CaZnCdSeO6 (R3)

CaZnCdSeO6 was modelled from CaZn2TeO6 (R3) by replacing 50% of the Zn by Cd in an ordered pattern, then replacing Te by Se.

Method
The geometry is from HSE06 (VASP, 520 eV cutoff) under symmetry constraints. Single-point runs followed with LMBJ (VASP). Values from r2SCAN (VASP) and the machine-learned potential MACE-MPA-0 follow a separate relaxation.

Computing times, on virtual CPUs of a shared Intel Xeon server
Method | k-points | One run
HSE06 (VASP) | 3×3×3 | 6 min on 4 CPUs
r2SCAN (VASP) | 5×5×5 | 5.9 min on 1 CPU
LMBJ (VASP) | 5×5×5 | 3.6 min on 1 CPU
B3PW91 (VASP) | 3×3×3 | 4.2 min on 4 CPUs
HSE06+BSE (VASP) | 6×6×6 | 18 min on 16 CPUs
MACE-MPA-0 | n/a | under 1 s on 1 CPU
One run is the wall time to compute the 10-atom cell from scratch, at fixed geometry with those k-points, plus any analysis of its bands, orbitals and charges, which differs between methods. Semilocal runs correct the energies, forces and stresses of HSE06 (VASP) for a coarse k-mesh, and a single run's time leaves them out. The time of a method with +BSE in its name includes its semilocal bands and screening, but not the run whose gap it borrows.

Optical values are for the mean permittivity over polarisations, from direct transitions, broadened by 0.1 eV or more, and lack excitons, local fields and phonons. They have a k-mesh of their own (10×10×10), which can leave them a few per cent off. For HSE06 they come from its own bands, often on a coarser mesh. The onset of absorption is not the band gap. In tests on known crystals, it was typically 23% too low in PBEsol and 8% too low in r2SCAN, but 9% too high with the hybrid HSE06. In tests on transparent crystals, the index at 589 nm was typically 11% too high in PBEsol and 6% too high in r2SCAN, and 3 or 4% off with the hybrid HSE06. LMBJ is a local form of the modified Becke-Johnson model potential for band gaps. The HSE06 k-mesh is coarse, which can put its gap about 0.05 eV off.

Properties
Property | HSE06 | r2SCAN | MACE-MPA-0 | LMBJ
Band gap (eV) | 3.49 | 2.20 | n/a | 3.99
Formation energy (eV/atom) | −1.381 | −1.524 | n/a | n/a
Volume per atom (Å³) | 11.56 | 11.61 | 12.04 | n/a
Onset of strong absorption (10 per μm), in eV | 5.04 | 3.69 | n/a | n/a
Reflectance at 589 nm (%) | 9.7 | 12.6 | n/a | n/a
Refractive index at 589 nm | 1.90 | 2.10 | n/a | n/a

In HSE06 the gap is nearly direct. Excitons were added by the Bethe-Salpeter equation (HSE06+BSE, in VASP), on r2SCAN bands moved rigidly to the gap of HSE06. The equation's k-mesh and limited bands can put its refractive index 5% off, or 10% near the absorption edge. HSE06's gap is often 1 to 3 eV too narrow in a wide-gap crystal, and about 1 eV in a thin film, which puts the excitons too low by as much, and an index up to 15% too high. In HSE06+BSE, the mean refractive index at 589 nm is 2.07.

Stability
At 0 K, PBEsol in the program VASP finds no imaginary vibration at the zone centre, though MACE-MPA-0 finds a vibration that is very soft or unstable.

Structure
data_CaZnCdSeO6
_symmetry_space_group_name_H-M 'R3'
_symmetry_Int_Tables_number 146
_cell_length_a 5.459
_cell_length_b 5.459
_cell_length_c 13.441
_cell_angle_alpha 90
_cell_angle_beta 90
_cell_angle_gamma 120
loop_
_atom_site_label
_atom_site_fract_x
_atom_site_fract_y
_atom_site_fract_z
O1 0.0626 0.3948 0.097
O2 0.0613 0.6412 0.2547
Ca1 0 0 0.0087
Cd1 0 0 0.2697
Zn1 0 0 0.7286
Se1 0 0 0.5071

Ca has 6 O at 2.29 to 2.33 Å; Zn has 6 O at 2.07 to 2.36 Å; Cd has 3 O at 2.16 Å.